Computed properties of HfZr2NbS8 (C2/m)

The starting structure is that of HfS2 (P-3m1), with 1/2 of the Hf replaced by Zr and 1/4 of the Hf replaced by Nb in one ordered arrangement.

Structure relaxed by r2SCAN+D3(BJ) in the program VASP.

Computing times, on virtual CPUs of a shared Intel Xeon server
Method | k-points | One run
r2SCAN+D3(BJ) (VASP) | 9×9×9 | 3.8 min on 16 CPUs
MS1 (VASP) | 9×9×9 | 9 min on 8 CPUs
r2SCAN (VASP) | 9×9×9 | 8.1 min on 8 CPUs
One run is the wall time to compute the 12-atom cell from scratch, at fixed geometry with those k-points, plus any analysis of its bands, orbitals and charges, which differs between methods.

The formation energy's elemental references include the S8 molecule. The density of states is a broadened average over interpolated bands, and can be 20% or more from the value at the Fermi level itself.

Property | r2SCAN+D3(BJ)
Formation energy (eV/atom) | −1.686
Volume per atom (Å³) | 21.60
Density of states within 0.4 eV of E_F (states/eV per atom) | 0.32

It has no band gap in r2SCAN+D3(BJ), and the states at the Fermi level are mainly Nb d, Zr d and S p. Local-orbital LDA in the program SIESTA disagrees on the volume per atom, giving 20.00 Å³.

The crystal is monoclinic (C2/m). Its primitive cell in POSCAR format:
HfZr2NbS8
1.0
0 -3.5697 0
-6.6276 1.7849 0.0651
-0.8692 1.7849 -10.9469
S Zr Nb Hf
8 2 1 1
Direct
0.8734 0.4703 0.2765
0.1257 0.0212 0.2301
0.3751 0.2356 0.5145
0.6249 0.7644 0.4855
0.8744 0.9788 0.7699
0.1266 0.5297 0.7235
0.3759 0.7304 0.0213
0.6241 0.2696 0.9787
0.5007 0.7476 0.2539
0.4993 0.2524 0.7461
0 0.5 0.5
0 0 0